Trigonal NiCd2Zn3O6 from first principles

NiCd2Zn3O6 was modelled from MgCd2Zn3O6 (R3; itself made from CdZnO2 by substitution) by replacing Mg by Ni.

The geometry is from r2SCAN (our DFT code, 500 eV cutoff) under symmetry constraints. Single-point runs followed with LDA (VASP). Values from PBEsol (our DFT code) and the machine-learned potential PET-OMat-S follow a separate relaxation.

Computing times, on virtual CPUs of a shared AMD EPYC server
Method | k-points | One run
r2SCAN (our DFT code) | 7×7×7 | 2.1 min on 2 CPUs
PBEsol (our DFT code) | 7×7×7 | 2.3 min on 1 CPU
LDA (VASP) | 7×7×7 | not given
r2SCAN (our DFT code, second run) | 7×7×7 | 2.2 min on 1 CPU
HISS (our DFT code) | 7×7×7 | 2.1 min on 16 CPUs
HSE06 (our DFT code) | 7×7×7 | 2.9 min on 16 CPUs
HSE06 (VASP) | 6×6×6 | not given
PET-OMat-S | n/a | under 1 s on 1 CPU
PBEsol+DMFT (w2dynamics) | 8×8×8 | not given
One run is the wall time to compute the 12-atom cell from scratch, at fixed geometry with those k-points, plus any analysis of its bands, orbitals and charges, which differs between methods. HSE06 (VASP) takes its exact exchange from every second k-point along each axis. DMFT's k-points and times are for primitive cells, which can have fewer atoms, and one run covers its bands and all the iterations of its loop.

r2SCAN often misses the gap of magnetic compounds like this one. The density of states is a broadened average over interpolated bands, and can be 20% or more from the value at the Fermi level itself. Bulk NiCd2Zn3O6 was computed with parallel spins. At its relaxed geometry under PBEsol, the lower of two antiparallel starts ends within 15 meV per magnetic atom, so the true order is left open.

Trigonal, R3 (No. 146, hexagonal axes), with a = 5.738 Å, c = 16.482 Å
O 3a (0, 0, 0.3709), 9b (0.0422, 0.3630, 0.2140), 3a (0, 0, 0.0256), 3a (0, 0, 0.7082)
Ni 3a (0, 0, 0.4917)
Zn 9b (0.0141, 0.3399, 0.3321)
Cd 3a (0, 0, 0.1590), 3a (0, 0, 0.8422)

Property | r2SCAN | PBEsol | PET-OMat-S | LDA
Formation energy (eV/atom) | −1.320 | −1.101 | n/a | n/a
Spin moment per atom (μB) | 0.17 | 0.17 | n/a | 0.17
Volume per atom (Å³) | 13.05 | 12.92 | 13.73 | n/a
Bulk modulus (GPa) | n/a | n/a | 108 | n/a
Density of states within 0.4 eV of E_F (states/eV per atom) | 0.09 | 0.17 | n/a | 0.27
Highest phonon at Γ (cm⁻¹) | 546 | 511 | 528 | n/a

It has no band gap in r2SCAN, and the states at the Fermi level are mainly Ni d. Dynamical mean-field theory (PBEsol+DMFT in w2dynamics; U = 8.9 eV and J = 0.93 eV on Ni d; a static U of 8 eV on O p) describes the paramagnet at 600 K. Such results depend on U and J. The paramagnet is an insulator, but the Monte Carlo doesn't settle the size of its gap. It has unscreened d moments of up to 1.9 μB.

At 0 K, r2SCAN finds no imaginary vibration at the zone centre.